Trigonal Ni2PBr from first principles

This crystal was derived from Co2PCl (P3m1; itself made from ZnO by substitution) by replacing Co by Ni, then replacing Cl by Br.

Method
The geometry is from PBEsol (VASP, 520 eV cutoff) under symmetry constraints. Single-point runs followed with revTPSS (VASP).

Computing times, on virtual CPUs of a shared server
Method | k-points | One run
PBEsol (VASP) | 13×13×5 | 4.1 min on 4 CPUs
revTPSS (VASP) | 13×13×5 | 9.2 min on 4 CPUs
One run is the wall time to compute the 4-atom cell from scratch, at fixed geometry with those k-points, plus any analysis of its bands, orbitals and charges, which differs between methods.

A machine-learned potential finds that this structure, once disturbed, distorts and gains at least 196 meV per atom. The density of states is a broadened average over interpolated bands, and can be 20% or more from the value at the Fermi level itself. The formation energy's elemental references include the Br2 molecule and orthorhombic P. The Fermi velocity is from interpolated bands, which at times puts it 10 to 20% too low. The spins were started parallel, and another order may lie lower.

Structure
The crystal is trigonal, P3m1 (No. 156), with a = 3.420 Å, c = 6.755 Å. Its sites are P 1a (0, 0, 0.360); Br 1b (1/3, 2/3, 0.855); Ni 1b (1/3, 2/3, 0.497), 1a (0, 0, 0.048).

Properties
Property | PBEsol | revTPSS
Formation energy (eV/atom) | −0.061 | n/a
Spin moment per atom (μB) | 0.15 | 0.19
Volume per atom (Å³) | 17.10 | n/a
Density of states at E_F (states/eV per atom) | 0.99 | 0.91
Mean Fermi velocity (10⁵ m/s) | 2.6 | 2.6

It has no band gap in PBEsol, and the states at the Fermi level are mainly Ni d.